Trigonal MoTi3Ge4 from first principles

MoTi3Ge4 was built from MoMn3Ge4 (R3; itself made from MnGe by substitution) by replacing Mn by Ti.

How was it computed?
VASP relaxed the cell in PBEsol, with PBE PAW potentials (Ti_sv, Ge_d, Mo_sv), a 500 eV cutoff, Gaussian smearing of 0.1 eV. A copy was also relaxed with the machine-learned potential MACE-MPA-0.

Computing times, on virtual CPUs of a shared server
Method | k-points | One run
PBEsol (VASP) | 8×8×8 | 1.8 min on 4 CPUs
MACE-MPA-0 | n/a | under 1 s on 1 CPU
One run is the wall time to compute the 8-atom cell from scratch, at fixed geometry with those k-points, plus any analysis of its bands, orbitals and charges, which differs between methods.

The density of states is a broadened average over interpolated bands, and can be 20% or more from the value at the Fermi level itself.

Where are the atoms?
The crystal is trigonal (R3). Its primitive cell in JSON:
{"lattice_angstrom": [[3.5521, 2.0508, 2.8523], [-3.5521, 2.0508, 2.8523], [0.0, -4.1016, 2.8523]], "species": ["Ti", "Ti", "Ti", "Ge", "Ge", "Ge", "Ge", "Mo"], "fractional": [[0.6475, 0.1342, 0.3509], [0.1342, 0.3509, 0.6475], [0.3509, 0.6475, 0.1342], [0.3512, 0.8404, 0.6512], [0.8404, 0.6512, 0.3512], [0.6512, 0.3512, 0.8404], [0.1592, 0.1592, 0.1592], [0.8655, 0.8655, 0.8655]]}

What does the calculation predict?
Formation energy (eV/atom): PBEsol gives −0.483, MACE-MPA-0 gives −0.437
Volume per atom (Å³): PBEsol gives 15.58, MACE-MPA-0 gives 15.98
Bulk modulus (GPa): MACE-MPA-0 gives 151
Density of states at E_F (states/eV per atom): PBEsol gives 0.77

It has no band gap in PBEsol.

What is known of its stability?
At 0 K, MACE-MPA-0 finds no imaginary vibration in a supercell of 64 atoms.